Computed properties of RhNi2Cu2Al5 (Cm)

This crystal was derived from RhAg2Cu2Al5 (Cm; itself made from AlCu by substitution) by replacing Ag by Ni.

Method
Quantum ESPRESSO relaxed the cell in PBEsol, with GBRV 1.5 ultrasoft PBEsol pseudopotentials, cutoffs of 50 Ry for the orbitals and 400 Ry for the density, and Gaussian smearing of 0.1 eV. A copy was also relaxed with the machine-learned potential MACE-MPA-0 and PBE (VASP).

Computing times, on virtual CPUs of a shared server
Method | k-points | One run
PBEsol (Quantum ESPRESSO) | 7×7×7 | 5.4 min on 8 CPUs
PBE (VASP) | 7×7×7 | not given
MACE-MPA-0 | n/a | under 1 s on 1 CPU
One run is the wall time to compute the 10-atom cell from scratch, at fixed geometry with those k-points, plus any analysis of its bands, orbitals and charges, which differs between methods.

The density of states is a broadened average over interpolated bands, and can be 20% or more from the value at the Fermi level itself. The properties listed below are for a state with no moment on Ni.

Structure
The crystal is monoclinic (Cm). Its primitive cell in JSON:
{"lattice_angstrom": [[0.0, -4.0428, 0.0], [-5.8864, 2.0214, -0.0936], [-2.1047, 2.0214, -5.6815]], "species": ["Al", "Al", "Al", "Al", "Al", "Cu", "Cu", "Rh", "Ni", "Ni"], "fractional": [[0.4989, 0.5041, 0.4936], [0.1659, 0.4677, 0.864], [0.8428, 0.5379, 0.1477], [0.3644, 0.9842, 0.7446], [0.6293, 0.0148, 0.2438], [0.0004, 0.0091, 0.9916], [0.895, 0.2338, 0.5562], [0.0987, 0.7524, 0.445], [0.2582, 0.2351, 0.2814], [0.7464, 0.7608, 0.732]]}

Properties
Property | Method and value
Formation energy (eV/atom) | PBEsol gives −0.513, MACE-MPA-0 gives −0.518, PBE gives −0.512
Volume per atom (Å³) | PBEsol gives 13.44, MACE-MPA-0 gives 13.93, PBE gives 13.91
Bulk modulus (GPa) | MACE-MPA-0 gives 126
Density of states at E_F (states/eV per atom) | PBEsol gives 0.36, PBE gives 0.37

It has no band gap in PBEsol.

Stability
At 0 K, MACE-MPA-0 finds no imaginary vibration in a supercell of 80 atoms.